Relaxed structures: MgCd3Te4

One point defect at a time was put into MgCd3Te4: Cd vacancy (site 2 of 2); Te vacancy. The perfect cell has 32 atoms. Its lattice was held, and the atoms relaxed.

A neutral Cd vacancy (site 2 of 2) in MgCd3Te4 (I-42m), 32-atom cell, relaxed in r2SCAN:
{"group": "I-4", "cell": {"a": 9.241, "c": 26.135}, "sites": [["Cd", "2a", 0, 0, 0], ["Cd", "2b", 0, 0, 0.5], ["Cd", "2c", 0, 0.5, 0.25], ["Cd", "4e", 0, 0, 0.252], ["Cd", "4f", 0, 0.5, 0.0006], ["Cd", "8g", 0.2419, 0.7502, 0.6271], ["Mg", "8g", 0.2438, 0.2511, 0.6271], ["Te", "8g", 0.0019, 0.2626, 0.6912], ["Te", "8g", 0.002, 0.2489, 0.1867], ["Te", "8g", 0.002, 0.7495, 0.9366], ["Te", "8g", 0.0029, 0.751, 0.436]]}

A neutral Cd vacancy (site 2 of 2) in MgCd3Te4 (I-42m), 32-atom cell, relaxed in PBEsol:
{"group": "I-4", "cell": {"a": 9.159, "c": 25.905}, "sites": [["Cd", "2a", 0, 0, 0], ["Cd", "2b", 0, 0, 0.5], ["Cd", "2c", 0, 0.5, 0.25], ["Cd", "4e", 0, 0, 0.2527], ["Cd", "4f", 0, 0.5, 0.0013], ["Cd", "8g", 0.2398, 0.7493, 0.6277], ["Mg", "8g", 0.2407, 0.2516, 0.6279], ["Te", "8g", 0.0002, 0.7311, 0.6939], ["Te", "8g", 0.0008, 0.2484, 0.187], ["Te", "8g", 0.0009, 0.7488, 0.9369], ["Te", "8g", 0.0015, 0.7519, 0.4356]]}

A neutral Te vacancy in MgCd3Te4 (I-42m), 32-atom cell, relaxed in r2SCAN:
31
Lattice="6.5345 -6.5345 0 -6.5345 -6.5345 0 0 6.5345 -13.0676" pbc="T T T"
Mg 0.01 -0.01 -12.976
Te -1.545 -4.989 -11.602
Te 1.667 -1.667 -11.427
Te -4.918 -1.617 -11.428
Te -1.649 1.649 -11.364
Cd 0.045 -3.397 -9.813
Cd 3.397 -0.045 -9.813
Cd -3.381 0.094 -9.696
Cd -0.094 3.381 -9.696
Te -1.613 -1.633 -8.198
Te 1.633 1.613 -8.198
Te 1.449 -4.962 -7.918
Te 4.962 -1.449 -7.918
Mg -3.72 -2.815 -6.92
Mg 3.236 -3.236 -6.622
Cd 0.023 -0.023 -6.454
Cd -0.519 -6.015 -5.641
Te 1.529 -8.064 -4.886
Te 4.868 -4.868 -4.932
Te 1.688 -1.688 -4.875
Cd -2.838 -6.484 -3.547
Cd -0.051 -3.696 -3.547
Cd 0.079 -9.892 -3.258
Cd 3.358 -6.614 -3.258
Te -4.7 -5.035 -1.796
Te -1.499 -1.834 -1.796
Te -1.528 -8.172 -1.622
Te 1.638 -5.006 -1.622
Mg 0.107 -0.107 -0.192
Cd -3.244 -3.29 -0.061
Cd 3.255 -3.255 -0.027

A neutral Te vacancy in MgCd3Te4 (I-42m), 32-atom cell, relaxed in PBEsol:
31
Lattice="6.4761 -6.4761 0 -6.4761 -6.4761 0 0 6.4761 -12.9527" pbc="T T T"
Mg 0.001 -0.001 -12.845
Te -1.541 -4.935 -11.509
Te 1.662 -1.662 -11.315
Te -4.87 -1.606 -11.315
Te -1.656 1.656 -11.235
Cd 0.038 -3.369 -9.729
Cd 3.369 -0.038 -9.729
Cd -3.356 0.084 -9.593
Cd -0.084 3.356 -9.593
Te -1.578 -1.608 -8.132
Te 1.608 1.578 -8.132
Te 1.408 -4.933 -7.835
Te 4.933 -1.408 -7.835
Mg -3.682 -2.794 -6.854
Mg 3.195 -3.195 -6.556
Cd 0.033 -0.033 -6.379
Cd -0.51 -5.966 -5.626
Te 4.83 -4.83 -4.882
Te 1.492 -7.968 -4.836
Te 1.668 -1.668 -4.791
Cd -2.765 -6.397 -3.546
Cd -0.079 -3.711 -3.546
Cd 0.083 -9.807 -3.226
Cd 3.33 -6.559 -3.226
Te -4.629 -4.989 -1.803
Te -1.487 -1.847 -1.803
Te -1.518 -8.1 -1.618
Te 1.624 -4.958 -1.618
Mg 0.111 -0.111 -0.212
Cd -3.217 -3.259 -0.065
Cd 3.217 -3.217 -0.041
